Crystal record: Zr3V9Ge10 (Cm)

The starting structure is Materials Project mp-1215415.

VASP relaxed the atoms and the lattice in PBE, with PBE PAW potentials (V_pv, Ge_d, Zr_sv), a 520 eV cutoff, Gaussian smearing of 0.1 eV and 5×4×5 k-points along the computed cell's own vectors. The spins are collinear and spin–orbit coupling is left out, so no moment has an orbital part. An atom's moment is the part within a sphere round it, so the atoms' moments needn't add up to the cell's. In a test, such moments on V to Ni lay typically 0.2 to 0.4 μB from measured ordered moments.

Computing times, on virtual CPUs of a shared Intel Xeon server
Method | k-points | Work | Runs | Total CPU time
PBE (VASP) | 5×4×5 | 1 cell of 22 atoms, relaxed | 3 | 7.7 h
A total includes any relaxation, mostly from another method's geometry, and further runs for band edges, spin states, other properties or references, whose cells and meshes can differ.

The PBE formation energy is against the pure elements, each relaxed by the same method, and has no fitted corrections. In a test on known compounds, such values lay typically 0.05 eV per atom from measured enthalpies, and over 0.18 in one case of ten. It doesn't show whether the crystal is stable against other compounds.

The crystal is monoclinic, Cm (No. 8), with a = 18.437 Å, b = 5.125 Å, c = 7.856 Å, β = 115.1°. These and the sites are of the conventional cell, and the computed one has 22 atoms.

Element | Site | Position | Spin moment in PBE (μB)
V | 4b | 0.1891, 0.2491, 0.6916 | −0.02
V | 4b | 0.3093, 0.2526, 0.3108 | 0.00
V | 2a | 0.4353, 0, 0.6800 | −0.07
V | 2a | 0.5643, 0, 0.3189 | −0.05
V | 2a | 0.9355, 0, 0.1922 | −0.02
V | 2a | 0.0639, 0, 0.8049 | −0.02
V | 2a | 0.1467, 0, 0.2617 | 0.70
Ge | 2a | 0.0681, 0, 0.4665 | 0.00
Ge | 2a | 0.9359, 0, 0.5192 | 0.00
Ge | 2a | 0.5646, 0, 0.6512 | 0.00
Ge | 2a | 0.4343, 0, 0.3491 | 0.00
Ge | 4b | 0.0019, 0.2472, 0.0033 | 0.00
Ge | 2a | 0.2847, 0, 0.5776 | 0.00
Ge | 2a | 0.7112, 0, 0.4175 | −0.01
Ge | 2a | 0.7875, 0, 0.9919 | 0.00
Ge | 2a | 0.2106, 0, 0.0141 | 0.00
Zr | 2a | 0.8579, 0, 0.7396 | 0.02
Zr | 2a | 0.6420, 0, 0.0305 | 0.01
Zr | 2a | 0.3573, 0, 0.9735 | 0.01

Property | Method and value
Net spin moment of the 22-atom cell | PBE gives 0.54 μB
Formation energy | PBE gives −0.490 eV/atom
Volume | PBE gives 15.28 Å³ per atom

In PBE the state given has parallel spins, and no gap or one of under 0.1 eV. Its spins started with sizes of 2.5 μB on V. The crystal was relaxed from a start with parallel spins. No other order was tried, so the true one is left open. The relaxation kept the symmetry of the atoms and their starting spins. Any distortions of under 0.02 Å were then averaged out.